Cubic MgCu4Zn from first principles

This crystal was built from MgCu4In (F-43m) by replacing In by Zn.

Method
Structure relaxed by r2SCAN in a DFT program. Relaxed separately: the hybrid HSE06, PBEsol and the machine-learned potential PET-OMat-S.

Computing times, on virtual CPUs of a shared AMD EPYC server
Method | k-points | One run
r2SCAN | 10×10×10 | 37 s on 1 CPU
PBEsol | 10×10×10 | 28 s on 1 CPU
r2SCAN+SOC | 10×10×10 | 71 s on 1 CPU
HSE06 | 8×8×8 | 43 s on 6 CPUs
PET-OMat-S | n/a | under 1 s on 1 CPU
One run is the wall time to compute the 6-atom cell from scratch, at fixed geometry with those k-points, plus any analysis of its bands, orbitals and charges, which differs between methods.

HSE06 tends to make a metal's bands too wide and its moments too large, so a GGA is often nearer to measurement. The density of states is a broadened average over interpolated bands, and can be 20% or more from the value at the Fermi level itself.

Properties
Property | r2SCAN | HSE06 | PBEsol | PET-OMat-S
Formation energy (eV/atom) | −0.061 | −0.071 | −0.065 | −0.073
Volume per atom (Å³) | 13.36 | 13.99 | 13.23 | 13.79
Bulk modulus (GPa) | n/a | 94 | 118 | 100
Density of states at E_F (states/eV per atom) | 0.39 | 0.32 | 0.40 | n/a
Shear modulus (GPa) | n/a | n/a | 44 | 36
Debye temperature from elasticity (K) | n/a | n/a | 348 | 319
Highest phonon at Γ (cm⁻¹) | 342 | 316 | 349 | 332

It has no band gap in r2SCAN. It has none in HSE06 either.

Stability
At 0 K, r2SCAN finds no imaginary vibration at the zone centre.

Structure
{"space_group": "F-43m (No. 216)", "abc_angstrom": [6.844, 6.844, 6.844], "angles": [90, 90, 90], "sites": [["Mg", "4a", 0, 0, 0], ["Cu", "16e", 0.1248, 0.1248, 0.6248], ["Zn", "4c", 0.25, 0.25, 0.25]]}